Relaxed structures: BaCaCd4Sb4

In BaCaCd4Sb4, every Ca atom was replaced by Mg or Sr. Each began in the structure of BaCaCd4Sb4, and the atoms and the lattice relaxed within its symmetry.

BaSrCd4Sb4 (P2/m), held on the lattice of BaCaCd4Sb4, relaxed in PBE:
{"group": "P2/m", "cell": {"a": 7.916, "b": 4.807, "c": 8.271, "beta": 90.24}, "sites": [["Ba", "1f", 0, 0.5, 0.5], ["Cd", "2m", 0.3607, 0, 0.3319], ["Cd", "2n", 0.3741, 0.5, 0.8331], ["Sb", "2m", 0.2609, 0, 0.6708], ["Sb", "2n", 0.2483, 0.5, 0.161], ["Sr", "1a", 0, 0, 0]]}
